Computed properties of TlZnI3 (C2/m)

TlZnI3 was derived from InMnI3 (C2/m) by replacing Mn by Zn, then replacing In by Tl.

The geometry is from r2SCAN+rVV10 (VASP, 450 eV cutoff) under symmetry constraints. Single-point runs followed with G0W0@r2SCAN (VASP). Values from rev-vdW-DF2 (VASP) follow a separate relaxation.

Computing times, on virtual CPUs of a shared Intel Xeon server
Method | k-points | One run
r2SCAN+rVV10 (VASP) | 3×3×5 | 6.4 min on 12 CPUs
rev-vdW-DF2 (VASP) | 3×3×5 | 2.6 min on 6 CPUs
r2SCAN (VASP) | 3×3×5 | 7.9 min on 2 CPUs
HSE06 (VASP) | 2×2×3 | 74 s on 16 CPUs
HSEsol (VASP) | 2×2×3 | 78 s on 16 CPUs
G0W0@r2SCAN (VASP) | 2×2×4 | 29 min on 16 CPUs
evGW0@r2SCAN (VASP) | 1×1×2 | 10 min on 8 CPUs
One run is the wall time to compute the 10-atom cell from scratch, at fixed geometry with those k-points, plus any analysis of its bands, orbitals and charges, which differs between methods.

The G0W0@r2SCAN gap is rough, as its basis and k-mesh aren't fully converged. Spin-orbit coupling is left out of the properties listed below, though the crystal holds I and Tl. The formation energy's elemental references include the I2 molecule. Optical values are for the mean permittivity over polarisations, from direct transitions, broadened by 0.1 eV or more, and lack excitons, local fields and phonons. They have a k-mesh of their own (4×4×8), which can leave them a few per cent off. For G0W0@r2SCAN they come from the transitions of r2SCAN+rVV10, all moved by the difference between the direct gaps, which can jump by a few tenths of an eV where that gap changes its k-point or its bands. The onset of absorption is not the band gap. In tests on known crystals, it was typically 23% too low in PBEsol and 8% too low in r2SCAN. In tests on transparent crystals, the index at 589 nm was typically 11% too high in PBEsol and 6% too high in r2SCAN.

The crystal is monoclinic (C2/m). Its primitive cell in POSCAR format:
TlZnI3
1.0
6.5979 -5.2428 0.0032
6.5979 5.2428 0.0032
-0.0267 0 5.5018
Zn Tl I
2 2 6
Direct
0.8294 0.1706 0
0.1706 0.8294 0
0.294 0.294 0.2011
0.706 0.706 0.7989
0.1087 0.1087 0.7486
0.8913 0.8913 0.2514
0.8309 0.4241 0.2571
0.1691 0.5759 0.7429
0.5759 0.1691 0.7429
0.4241 0.8309 0.2571

Property | r2SCAN+rVV10 | G0W0@r2SCAN | rev-vdW-DF2
Band gap (eV) | 3.22 | 4.44 | 2.64
Formation energy (eV/atom) | −0.914 | n/a | −0.851
Volume per atom (Å³) | 38.06 | n/a | 38.38
Onset of strong absorption (10 per μm), in eV | 3.57 | 4.72 | 3.00
Reflectance at 589 nm (%) | 17.0 | 13.7 | 20.5

In r2SCAN+rVV10 the gap is indirect; the valence edge is mainly I p. The self-consistent evGW0@r2SCAN in the program VASP gives a band gap of 4.71 eV. LDA in the program GPAW disagrees on the volume per atom, giving 34.80 Å³.